Relaxed structures: In4Ga2P3Sb3

The amount of Ti in In4Ga2P3Sb3 was varied, by putting it in place of one Ga atom (next to 4 P) in cells of 36 and 24 atoms. In each cell the atoms and the lattice relaxed.

Ti substituting for Ga (next to 4 P) in In4Ga2P3Sb3 (P3m1), 16.7% Ti, spin-polarized, relaxed in PBEsol (VASP):
{"group": "P31m", "cell": {"a": 7.419, "c": 21.131}, "sites": [["Ga", "2b", "1/3", "2/3", 0.8297], ["Ga", "3c", 0, 0.6641, 0.6909], ["In", "1a", 0, 0, 0.3224], ["In", "2b", "1/3", "2/3", 0.3224], ["In", "3c", 0, 0.3336, 0.9764], ["In", "3c", 0, 0.3337, 0.51], ["In", "3c", 0, 0.6666, 0.1663], ["P", "1a", 0, 0, 0.2027], ["P", "1a", 0, 0, 0.7187], ["P", "2b", "1/3", "2/3", 0.2028], ["P", "2b", "1/3", "2/3", 0.7173], ["P", "3c", 0, 0.3355, 0.8565], ["Sb", "3c", 0, 0.3334, 0.3783], ["Sb", "3c", 0, 0.6671, 0.0331], ["Sb", "3c", 0, 0.6672, 0.5651], ["Ti", "1a", 0, 0, 0.8315]]}

Ti substituting for Ga (next to 4 P) in In4Ga2P3Sb3 (P3m1), 25% Ti, spin-polarized, relaxed in PBEsol (VASP):
24
Lattice="4.3027 0 0 -2.1513 3.7262 0 0 0 41.8632" pbc="T T T"
In 0 0 0.661
P 0 0 3.217
Ti 0 2.484 3.306
P 0 2.484 5.681
Ga 2.151 1.242 6.275
Sb 2.151 1.242 8.963
In 0 0 10.129
Sb 0 0 12.922
In 0 2.484 14.089
P 0 2.484 16.622
In 2.151 1.242 17.393
Sb 2.151 1.242 20.204
In 0 0 21.374
P 0 0 23.904
Ga 0 2.484 24.507
P 0 2.484 26.881
Ga 2.151 1.242 27.465
Sb 2.151 1.242 30.129
In 0 0 31.277
Sb 0 0 34.064
In 0 2.484 35.228
P 0 2.484 37.761
In 2.151 1.242 38.505
Sb 2.151 1.242 41.335
